Relaxed structures: YHfZn2

In YHfZn2, one Zn atom in 16 was replaced by Li, Cd or Hg. All runs used one cell of 32 atoms, in which the atoms and the lattice relaxed.

YHfZn2 (P4/mmm), relaxed in PBEsol:
{"group": "P4/mmm", "cell": {"a": 3.371, "c": 6.811}, "sites": [["Hf", "1b", 0, 0, 0.5], ["Y", "1a", 0, 0, 0], ["Zn", "2h", 0.5, 0.5, 0.278]]}

YHfZn2 (P4/mmm), relaxed in r2SCAN+rVV10:
{"group": "P4/mmm", "cell": {"a": 3.381, "c": 6.874}, "sites": [["Hf", "1b", 0, 0, 0.5], ["Y", "1a", 0, 0, 0], ["Zn", "2h", 0.5, 0.5, 0.2785]]}

YHfZn2 (P4/mmm), relaxed in HSE06:
{"group": "P4/mmm", "cell": {"a": 3.409, "c": 6.98}, "sites": [["Hf", "1b", 0, 0, 0.5], ["Y", "1a", 0, 0, 0], ["Zn", "2h", 0.5, 0.5, 0.2762]]}

Li substituting for Zn in YHfZn2 (P4/mmm), 1 in 16, relaxed in r2SCAN:
{"group": "I4mm", "cell": {"a": 9.615, "c": 13.815}, "sites": [["Hf", "8d", 0, 0.2478, 0.7492], ["Hf", "8d", 0, 0.2497, 0.251], ["Li", "2a", 0, 0, 0.1359], ["Y", "8d", 0, 0.2495, 0.5009], ["Y", "8d", 0, 0.2535, 0.9989], ["Zn", "2a", 0, 0, 0.3574], ["Zn", "2a", 0, 0, 0.6387], ["Zn", "2a", 0, 0, 0.8656], ["Zn", "4b", 0, 0.5, 0.1416], ["Zn", "4b", 0, 0.5, 0.3593], ["Zn", "8c", 0.2451, 0.2451, 0.1398], ["Zn", "8c", 0.2496, 0.2496, 0.8603]]}

Li substituting for Zn in YHfZn2 (P4/mmm), 1 in 16, relaxed in PBEsol:
{"group": "I4mm", "cell": {"a": 9.548, "c": 13.627}, "sites": [["Hf", "8d", 0, 0.248, 0.7493], ["Hf", "8d", 0, 0.2498, 0.2511], ["Li", "2a", 0, 0, 0.1352], ["Y", "8d", 0, 0.2495, 0.5009], ["Y", "8d", 0, 0.2537, 0.9989], ["Zn", "2a", 0, 0, 0.3582], ["Zn", "2a", 0, 0, 0.6382], ["Zn", "2a", 0, 0, 0.8655], ["Zn", "4b", 0, 0.5, 0.141], ["Zn", "4b", 0, 0.5, 0.3598], ["Zn", "8c", 0.2456, 0.2456, 0.1393], ["Zn", "8c", 0.2497, 0.2497, 0.8607]]}

Li substituting for Zn in YHfZn2 (P4/mmm), 1 in 16, relaxed in r2SCAN+rVV10:
{"group": "I4mm", "cell": {"a": 9.577, "c": 13.761}, "sites": [["Hf", "8d", 0, 0.2478, 0.7493], ["Hf", "8d", 0, 0.2496, 0.2509], ["Li", "2a", 0, 0, 0.1356], ["Y", "8d", 0, 0.2495, 0.5009], ["Y", "8d", 0, 0.2535, 0.999], ["Zn", "2a", 0, 0, 0.3578], ["Zn", "2a", 0, 0, 0.6385], ["Zn", "2a", 0, 0, 0.8657], ["Zn", "4b", 0, 0.5, 0.1415], ["Zn", "4b", 0, 0.5, 0.3593], ["Zn", "8c", 0.2454, 0.2454, 0.1397], ["Zn", "8c", 0.2496, 0.2496, 0.8604]]}

Li substituting for Zn in YHfZn2 (P4/mmm), 1 in 16, relaxed in HSE06:
{"group": "I4mm", "cell": {"a": 9.654, "c": 13.965}, "sites": [["Hf", "8d", 0, 0.2477, 0.7495], ["Hf", "8d", 0, 0.2486, 0.2503], ["Li", "2a", 0, 0, 0.1347], ["Y", "8d", 0, 0.2498, 0.5007], ["Y", "8d", 0, 0.2524, 0.9994], ["Zn", "2a", 0, 0, 0.3592], ["Zn", "2a", 0, 0, 0.6372], ["Zn", "2a", 0, 0, 0.8669], ["Zn", "4b", 0, 0.5, 0.1406], ["Zn", "4b", 0, 0.5, 0.3603], ["Zn", "8c", 0.246, 0.246, 0.1386], ["Zn", "8c", 0.2498, 0.2498, 0.8616]]}

Cd substituting for Zn in YHfZn2 (P4/mmm), 1 in 16, relaxed in r2SCAN:
{"group": "I4mm", "cell": {"a": 9.634, "c": 13.857}, "sites": [["Cd", "2a", 0, 0, 0.1358], ["Hf", "8d", 0, 0.2493, 0.7491], ["Hf", "8d", 0, 0.2561, 0.2532], ["Y", "8d", 0, 0.2474, 0.5012], ["Y", "8d", 0, 0.256, 0.997], ["Zn", "2a", 0, 0, 0.3582], ["Zn", "2a", 0, 0, 0.6402], ["Zn", "2a", 0, 0, 0.8613], ["Zn", "4b", 0, 0.5, 0.1384], ["Zn", "4b", 0, 0.5, 0.362], ["Zn", "8c", 0.2474, 0.2474, 0.1397], ["Zn", "8c", 0.2496, 0.2496, 0.8606]]}

Cd substituting for Zn in YHfZn2 (P4/mmm), 1 in 16, relaxed in PBEsol:
{"group": "I4mm", "cell": {"a": 9.568, "c": 13.672}, "sites": [["Cd", "2a", 0, 0, 0.1359], ["Hf", "8d", 0, 0.2494, 0.7491], ["Hf", "8d", 0, 0.2563, 0.2533], ["Y", "8d", 0, 0.2475, 0.5012], ["Y", "8d", 0, 0.256, 0.997], ["Zn", "2a", 0, 0, 0.3583], ["Zn", "2a", 0, 0, 0.6401], ["Zn", "2a", 0, 0, 0.8616], ["Zn", "4b", 0, 0.5, 0.1378], ["Zn", "4b", 0, 0.5, 0.3626], ["Zn", "8c", 0.2474, 0.2474, 0.1394], ["Zn", "8c", 0.2497, 0.2497, 0.861]]}

Cd substituting for Zn in YHfZn2 (P4/mmm), 1 in 16, relaxed in r2SCAN+rVV10:
{"group": "I4mm", "cell": {"a": 9.596, "c": 13.799}, "sites": [["Cd", "2a", 0, 0, 0.1356], ["Hf", "8d", 0, 0.2492, 0.7491], ["Hf", "8d", 0, 0.256, 0.2532], ["Y", "8d", 0, 0.2474, 0.5012], ["Y", "8d", 0, 0.2561, 0.997], ["Zn", "2a", 0, 0, 0.3584], ["Zn", "2a", 0, 0, 0.6401], ["Zn", "2a", 0, 0, 0.8617], ["Zn", "4b", 0, 0.5, 0.1384], ["Zn", "4b", 0, 0.5, 0.362], ["Zn", "8c", 0.2473, 0.2473, 0.1396], ["Zn", "8c", 0.2496, 0.2496, 0.8608]]}

Cd substituting for Zn in YHfZn2 (P4/mmm), 1 in 16, relaxed in HSE06:
{"group": "I4mm", "cell": {"a": 9.672, "c": 14.014}, "sites": [["Cd", "2a", 0, 0, 0.1357], ["Hf", "8d", 0, 0.2495, 0.7492], ["Hf", "8d", 0, 0.2562, 0.253], ["Y", "8d", 0, 0.2476, 0.5011], ["Y", "8d", 0, 0.2552, 0.9972], ["Zn", "2a", 0, 0, 0.3595], ["Zn", "2a", 0, 0, 0.6389], ["Zn", "2a", 0, 0, 0.8621], ["Zn", "4b", 0, 0.5, 0.137], ["Zn", "4b", 0, 0.5, 0.3634], ["Zn", "8c", 0.2478, 0.2478, 0.1383], ["Zn", "8c", 0.2498, 0.2498, 0.8619]]}

Hg substituting for Zn in YHfZn2 (P4/mmm), 1 in 16, relaxed in r2SCAN:
{"group": "I4mm", "cell": {"a": 9.64, "c": 13.838}, "sites": [["Hf", "8d", 0, 0.2507, 0.7497], ["Hf", "8d", 0, 0.2564, 0.2527], ["Hg", "2a", 0, 0, 0.1368], ["Y", "8d", 0, 0.2477, 0.5009], ["Y", "8d", 0, 0.2552, 0.9974], ["Zn", "2a", 0, 0, 0.3599], ["Zn", "2a", 0, 0, 0.641], ["Zn", "2a", 0, 0, 0.858], ["Zn", "4b", 0, 0.5, 0.1374], ["Zn", "4b", 0, 0.5, 0.3627], ["Zn", "8c", 0.2497, 0.2497, 0.6396], ["Zn", "8c", 0.2497, 0.2497, 0.3607]]}

Hg substituting for Zn in YHfZn2 (P4/mmm), 1 in 16, relaxed in PBEsol:
{"group": "I4mm", "cell": {"a": 9.57, "c": 13.664}, "sites": [["Hf", "8d", 0, 0.2508, 0.7495], ["Hf", "8d", 0, 0.257, 0.2529], ["Hg", "2a", 0, 0, 0.1373], ["Y", "8d", 0, 0.2476, 0.5009], ["Y", "8d", 0, 0.2551, 0.9972], ["Zn", "2a", 0, 0, 0.3595], ["Zn", "2a", 0, 0, 0.641], ["Zn", "2a", 0, 0, 0.8584], ["Zn", "4b", 0, 0.5, 0.1366], ["Zn", "4b", 0, 0.5, 0.3637], ["Zn", "8c", 0.2498, 0.2498, 0.3611], ["Zn", "8c", 0.25, 0.25, 0.1392]]}

Hg substituting for Zn in YHfZn2 (P4/mmm), 1 in 16, relaxed in r2SCAN+rVV10:
{"group": "I4mm", "cell": {"a": 9.599, "c": 13.783}, "sites": [["Hf", "8d", 0, 0.2507, 0.7497], ["Hf", "8d", 0, 0.2564, 0.2527], ["Hg", "2a", 0, 0, 0.1368], ["Y", "8d", 0, 0.2477, 0.5009], ["Y", "8d", 0, 0.2552, 0.9974], ["Zn", "2a", 0, 0, 0.36], ["Zn", "2a", 0, 0, 0.6409], ["Zn", "2a", 0, 0, 0.8583], ["Zn", "4b", 0, 0.5, 0.1373], ["Zn", "4b", 0, 0.5, 0.3629], ["Zn", "8c", 0.2498, 0.2498, 0.3608], ["Zn", "8c", 0.2498, 0.2498, 0.6395]]}

Hg substituting for Zn in YHfZn2 (P4/mmm), 1 in 16, relaxed in HSE06:
{"group": "I4mm", "cell": {"a": 9.676, "c": 13.995}, "sites": [["Hf", "8d", 0, 0.2507, 0.7497], ["Hf", "8d", 0, 0.2563, 0.2526], ["Hg", "2a", 0, 0, 0.1368], ["Y", "8d", 0, 0.2477, 0.5008], ["Y", "8d", 0, 0.2545, 0.9976], ["Zn", "2a", 0, 0, 0.3615], ["Zn", "2a", 0, 0, 0.6393], ["Zn", "2a", 0, 0, 0.8592], ["Zn", "4b", 0, 0.5, 0.1363], ["Zn", "4b", 0, 0.5, 0.3638], ["Zn", "8c", 0.2496, 0.2496, 0.6382], ["Zn", "8c", 0.2497, 0.2497, 0.3619]]}
